Relaxed structures: Sb2Te3

The amount of Pb in a sheet of Sb2Te3 was varied, by putting it in place of one Sb atom in cells of 45, 20 and 10 atoms. In each cell the atoms and the in-plane lattice relaxed.

A sheet of Sb2Te3, relaxed in optB86b-vdW (VASP):
5
Lattice="2.1341 3.6964 0 -4.2683 0 0 0 0 20.5147" pbc="T T F"
Te 0 2.464 6.533
Sb -2.134 1.232 8.258
Te 0 0 10.257
Sb 0 2.464 12.256
Te -2.134 1.232 13.982

A sheet of Sb2Te3, relaxed in LAK (VASP):
5
Lattice="2.1941 3.8004 0 -4.3883 0 0 0 0 20.5147" pbc="T T F"
Te 0 2.534 6.516
Sb -2.194 1.267 8.217
Te 0 0 10.257
Sb 0 2.534 12.298
Te -2.194 1.267 13.998

A sheet of Sb2Te3, relaxed in HSE06 (our DFT code):
5
Lattice="2.1314 3.6917 0 -4.2628 0 0 0 0 20.5147" pbc="T T F"
Te 0 2.461 6.596
Sb -2.131 1.231 8.276
Te 0 0 10.257
Sb 0 2.461 12.239
Te -2.131 1.231 13.919

Pb substituting for Sb in a sheet of Sb2Te3, 5.56% Pb, relaxed in r2SCAN (our DFT code):
45
Lattice="6.4365 11.1483 0 -12.873 0 0 0 0 20.5147" pbc="T T F"
Te -6.436 6.194 6.513
Te -8.584 2.471 6.567
Te -4.289 2.471 6.567
Te 0 2.477 6.6
Te -2.14 6.195 6.567
Te 2.14 6.195 6.567
Te -4.287 9.914 6.567
Te 0 9.91 6.569
Te 4.287 9.914 6.567
Sb -6.436 1.262 8.236
Sb -8.562 4.967 8.242
Sb -4.311 4.967 8.242
Sb -6.436 8.647 8.242
Sb -2.166 8.659 8.236
Sb 2.166 8.659 8.236
Sb -10.736 1.244 8.301
Sb -2.137 1.244 8.301
Sb 0 4.944 8.301
Te -10.699 3.732 10.21
Te -6.436 3.724 10.233
Te -2.173 3.732 10.21
Te -8.575 7.428 10.233
Te -4.298 7.428 10.233
Te -6.436 11.116 10.21
Te 0 7.441 10.266
Te -2.138 11.144 10.266
Te 2.138 11.144 10.266
Sb -6.436 6.194 12.211
Sb 0 9.91 12.225
Sb -8.587 2.45 12.274
Sb -4.286 2.45 12.274
Pb 0 2.477 12.312
Sb -2.119 6.203 12.274
Sb 2.119 6.203 12.274
Sb -4.27 9.928 12.274
Sb 4.27 9.928 12.274
Te -6.436 1.254 13.931
Te -8.584 4.953 13.933
Te -4.289 4.953 13.933
Te -6.436 8.674 13.933
Te -2.159 8.663 13.931
Te 2.159 8.663 13.931
Te -10.568 1.146 14.017
Te -2.305 1.146 14.017
Te 0 5.139 14.017

Pb substituting for Sb in a sheet of Sb2Te3, 5.56% Pb, relaxed in PBEsol (our DFT code):
45
Lattice="6.3502 10.9989 0 -12.7004 0 0 0 0 20.5147" pbc="T T F"
Te -6.35 6.111 6.514
Te -8.475 2.436 6.588
Te -4.225 2.436 6.588
Te 0 2.444 6.623
Te -2.105 6.108 6.588
Te 2.105 6.108 6.588
Te -4.23 9.788 6.588
Te 0 9.777 6.594
Te 4.23 9.788 6.588
Sb -10.589 1.225 8.328
Sb -6.35 1.24 8.273
Sb -2.111 1.225 8.328
Sb -8.446 4.901 8.255
Sb -4.255 4.901 8.255
Sb 0 4.882 8.328
Sb -6.35 8.53 8.255
Sb -2.132 8.546 8.273
Sb 2.132 8.546 8.273
Te -10.549 3.686 10.222
Te -6.35 3.67 10.239
Te -2.151 3.686 10.222
Te -8.464 7.331 10.239
Te -4.236 7.331 10.239
Te -6.35 10.959 10.222
Te 0 7.348 10.261
Te -2.103 10.991 10.261
Te 2.103 10.991 10.261
Sb -8.47 2.424 12.233
Sb -4.23 2.424 12.233
Sb -6.35 6.111 12.193
Sb -2.098 6.118 12.233
Sb 2.098 6.118 12.233
Sb -4.218 9.79 12.233
Sb 0 9.777 12.24
Sb 4.218 9.79 12.233
Pb 0 2.444 12.307
Te -6.35 1.24 13.92
Te -8.469 4.887 13.908
Te -4.232 4.887 13.908
Te -2.132 8.546 13.92
Te 2.132 8.546 13.92
Te -6.35 8.557 13.908
Te -10.43 1.133 13.988
Te -2.271 1.133 13.988
Te 0 5.066 13.988

Pb substituting for Sb in a sheet of Sb2Te3, 5.56% Pb, relaxed in HSE06 (our DFT code):
45
Lattice="6.3973 11.0804 0 -12.7945 0 0 0 0 20.5147" pbc="T T F"
Te -6.397 6.156 6.538
Te -8.53 2.456 6.591
Te -4.264 2.456 6.591
Te 0 2.462 6.63
Te -2.126 6.158 6.591
Te 2.126 6.158 6.591
Te 0 9.849 6.587
Te -4.259 9.853 6.591
Te 4.259 9.853 6.591
Sb -6.397 1.255 8.239
Sb -2.153 8.606 8.239
Sb 2.153 8.606 8.239
Sb -10.671 1.236 8.316
Sb -2.123 1.236 8.316
Sb -8.507 4.938 8.254
Sb -4.288 4.938 8.254
Sb 0 4.914 8.316
Sb -6.397 8.592 8.254
Te -10.633 3.71 10.208
Te -6.397 3.7 10.228
Te -2.161 3.71 10.208
Te -8.524 7.383 10.228
Te -4.271 7.383 10.228
Te -6.397 11.047 10.208
Te 0 7.399 10.269
Te -2.122 11.074 10.269
Te 2.122 11.074 10.269
Sb -6.397 6.156 12.187
Sb 0 9.849 12.206
Sb -8.532 2.432 12.267
Sb -4.262 2.432 12.267
Pb 0 2.462 12.3
Sb -2.104 6.169 12.267
Sb 2.104 6.169 12.267
Sb -4.24 9.867 12.267
Sb 4.24 9.867 12.267
Te -6.397 1.249 13.907
Te -8.531 4.924 13.905
Te -4.264 4.924 13.905
Te -6.397 8.619 13.905
Te -2.148 8.609 13.907
Te 2.148 8.609 13.907
Te -10.485 1.129 14.002
Te -2.309 1.129 14.002
Te 0 5.129 14.002

Pb substituting for Sb in a sheet of Sb2Te3, 5.56% Pb, relaxed in LDA (CP2K):
45
Lattice="6.3337 10.9702 0 -12.6673 0 0 0 0 20.5147" pbc="T T F"
Te -6.334 6.095 6.519
Te -8.452 2.43 6.591
Te -4.215 2.43 6.591
Te 0 2.438 6.619
Te -2.101 6.092 6.591
Te 2.101 6.092 6.591
Te -4.22 9.762 6.591
Te 0 9.751 6.6
Te 4.22 9.762 6.591
Sb -10.563 1.223 8.329
Sb -6.334 1.235 8.284
Sb -2.104 1.223 8.329
Sb -8.425 4.887 8.262
Sb -4.242 4.887 8.262
Sb 0 4.868 8.329
Sb -6.334 8.509 8.262
Sb -2.126 8.524 8.284
Sb 2.126 8.524 8.284
Te -10.527 3.674 10.228
Te -6.334 3.662 10.245
Te -2.14 3.674 10.228
Te -8.44 7.311 10.245
Te -4.227 7.311 10.245
Te -6.334 10.937 10.228
Te 0 7.325 10.261
Te -2.101 10.964 10.261
Te 2.101 10.964 10.261
Sb -8.452 2.422 12.23
Sb -4.216 2.422 12.23
Sb -6.334 6.095 12.204
Sb -2.094 6.097 12.23
Sb 2.094 6.097 12.23
Sb -4.212 9.765 12.23
Sb 0 9.751 12.239
Sb 4.212 9.765 12.23
Pb 0 2.438 12.261
Te -6.334 1.233 13.922
Te -8.448 4.874 13.915
Te -4.22 4.874 13.915
Te -6.334 8.536 13.915
Te -2.123 8.525 13.922
Te 2.123 8.525 13.922
Te -10.457 1.162 13.958
Te -2.21 1.162 13.958
Te 0 4.99 13.958

Pb substituting for Sb in a sheet of Sb2Te3, 12.5% Pb, relaxed in r2SCAN (our DFT code):
20
Lattice="4.2916 7.4334 0 -8.5833 0 0 0 0 20.5147" pbc="T T F"
Te -4.292 2.45 6.55
Te 0 2.478 6.575
Te -2.122 6.208 6.55
Te 2.122 6.208 6.55
Sb -4.292 4.956 8.213
Sb -6.442 1.242 8.269
Sb -2.141 1.242 8.269
Sb 0 4.95 8.269
Te -6.396 3.741 10.186
Te -2.187 3.741 10.186
Te -4.292 7.386 10.186
Te -4.292 0 10.263
Pb 0 2.478 12.229
Sb -4.292 2.441 12.307
Sb -2.114 6.213 12.307
Sb 2.114 6.213 12.307
Te -6.35 1.189 13.99
Te -2.233 1.189 13.99
Te -4.292 4.956 13.96
Te 0 5.056 13.99

Pb substituting for Sb in a sheet of Sb2Te3, 12.5% Pb, relaxed in PBEsol (our DFT code):
20
Lattice="4.2357 7.3365 0 -8.4715 0 0 0 0 20.5147" pbc="T T F"
Te -4.236 2.417 6.576
Te 0 2.446 6.595
Te -2.093 6.128 6.576
Te 2.093 6.128 6.576
Sb -4.236 4.891 8.246
Sb -6.357 1.225 8.294
Sb -2.114 1.225 8.294
Sb 0 4.887 8.294
Te -6.314 3.691 10.204
Te -2.158 3.691 10.204
Te -4.236 7.291 10.204
Te -4.236 0 10.254
Pb 0 2.446 12.243
Sb -4.236 2.42 12.256
Sb -2.096 6.127 12.256
Sb 2.096 6.127 12.256
Te -4.236 4.891 13.922
Te -6.262 1.17 13.964
Te -2.209 1.17 13.964
Te 0 4.996 13.964

Pb substituting for Sb in a sheet of Sb2Te3, 12.5% Pb, relaxed in HSE06 (VASP):
20
Lattice="4.2769 7.4079 0 -8.5539 0 0 0 0 20.5147" pbc="T T F"
Te -4.277 2.431 6.595
Te 0 2.469 6.625
Te -2.105 6.192 6.595
Te 2.105 6.192 6.595
Sb -4.277 4.939 8.216
Sb -6.418 1.236 8.297
Sb -2.136 1.236 8.297
Sb 0 4.936 8.297
Te -6.359 3.737 10.183
Te -2.195 3.737 10.183
Te -4.277 7.342 10.183
Te -4.277 0 10.265
Pb 0 2.469 12.198
Sb -4.277 2.433 12.283
Sb -2.107 6.191 12.283
Sb 2.107 6.191 12.283
Te -4.277 4.939 13.92
Te -6.319 1.179 13.95
Te -2.235 1.179 13.95
Te 0 5.05 13.95

Pb substituting for Sb in a sheet of Sb2Te3, 12.5% Pb, relaxed in LDA (CP2K):
20
Lattice="4.2215 7.3119 0 -8.443 0 0 0 0 20.5147" pbc="T T F"
Te -4.222 2.416 6.582
Te 0 2.437 6.592
Te -2.092 6.104 6.582
Te 2.092 6.104 6.582
Sb -6.336 1.221 8.298
Sb -2.107 1.221 8.298
Sb -4.222 4.875 8.27
Sb 0 4.871 8.298
Te -6.305 3.671 10.218
Te -2.138 3.671 10.218
Te -4.222 7.281 10.218
Te -4.222 0 10.252
Pb 0 2.437 12.234
Sb -4.222 2.417 12.25
Sb -2.093 6.103 12.25
Sb 2.093 6.103 12.25
Te -6.273 1.185 13.944
Te -2.17 1.185 13.944
Te -4.222 4.875 13.924
Te 0 4.943 13.944

Pb substituting for Sb in a sheet of Sb2Te3, 25% Pb, relaxed in r2SCAN (our DFT code):
10
Lattice="-6.4384 3.7172 0 -2.1254 -3.6813 0 0 0 20.5147" pbc="T T F"
Te -4.262 2.461 6.433
Te -2.163 -1.206 6.507
Sb -6.431 1.259 8.103
Sb -2.146 1.239 8.291
Te -6.396 3.693 10.032
Te -4.345 0.054 10.16
Pb -2.159 -1.208 12.278
Sb -4.24 2.448 12.534
Te -6.375 1.226 14.12
Te -2.207 1.274 14.117

Pb substituting for Sb in a sheet of Sb2Te3, 25% Pb, relaxed in PBEsol (our DFT code):
10
Lattice="-6.3501 3.6662 0 -2.1035 -3.6434 0 0 0 20.5147" pbc="T T F"
Te -2.13 -1.199 6.543
Te -4.199 2.424 6.505
Sb -6.339 1.231 8.201
Sb -2.113 1.22 8.29
Te -6.306 3.64 10.12
Te -4.286 0.045 10.19
Pb -2.127 -1.201 12.283
Sb -4.203 2.427 12.36
Te -6.275 1.194 14.023
Te -2.207 1.274 14.058

Pb substituting for Sb in a sheet of Sb2Te3, 25% Pb, relaxed in optB86b-vdW (VASP):
10
Lattice="-6.3944 3.6918 0 -2.1209 -3.6734 0 0 0 20.5147" pbc="T T F"
Te -4.225 2.439 6.438
Te -2.154 -1.205 6.488
Sb -6.386 1.238 8.148
Sb -2.127 1.228 8.279
Te -6.343 3.662 10.11
Te -4.326 0.049 10.189
Pb -2.144 -1.211 12.28
Sb -4.228 2.441 12.433
Te -6.338 1.21 14.094
Te -2.2 1.27 14.115

Pb substituting for Sb in a sheet of Sb2Te3, 25% Pb, relaxed in LAK (VASP):
10
Lattice="-6.5763 3.7969 0 -2.1681 -3.7552 0 0 0 20.5147" pbc="T T F"
Te -4.384 2.531 6.244
Te -2.219 -1.222 6.386
Sb -6.591 1.302 7.859
Sb -2.17 1.253 8.287
Te -6.557 3.786 9.9
Te -4.395 0.034 10.092
Pb -2.214 -1.225 12.318
Sb -4.332 2.501 12.85
Te -2.211 1.277 14.263
Te -6.516 1.259 14.374

Pb substituting for Sb in a sheet of Sb2Te3, 25% Pb, relaxed in HSE06 (our DFT code):
10
Lattice="-6.4311 3.713 0 -2.099 -3.6356 0 0 0 20.5147" pbc="T T F"
Te -2.135 -1.191 6.535
Te -4.24 2.448 6.451
Sb -6.405 1.274 8.1
Sb -2.129 1.229 8.318
Te -6.382 3.684 10.037
Te -4.328 0.075 10.165
Pb -2.162 -1.176 12.256
Sb -4.247 2.452 12.512
Te -6.361 1.249 14.098
Te -2.231 1.288 14.101

Pb substituting for Sb in a sheet of Sb2Te3, 25% Pb, relaxed in LDA (CP2K):
10
Lattice="-6.3216 3.6498 0 -2.0988 -3.6352 0 0 0 20.5147" pbc="T T F"
Te -2.107 -1.207 6.548
Te -4.192 2.42 6.533
Sb -6.312 1.221 8.254
Sb -2.1 1.213 8.278
Te -4.243 0.026 10.2
Te -6.299 3.637 10.162
Pb -2.121 -1.199 12.286
Sb -4.194 2.422 12.317
Te -6.271 1.197 13.987
Te -2.177 1.257 14.009
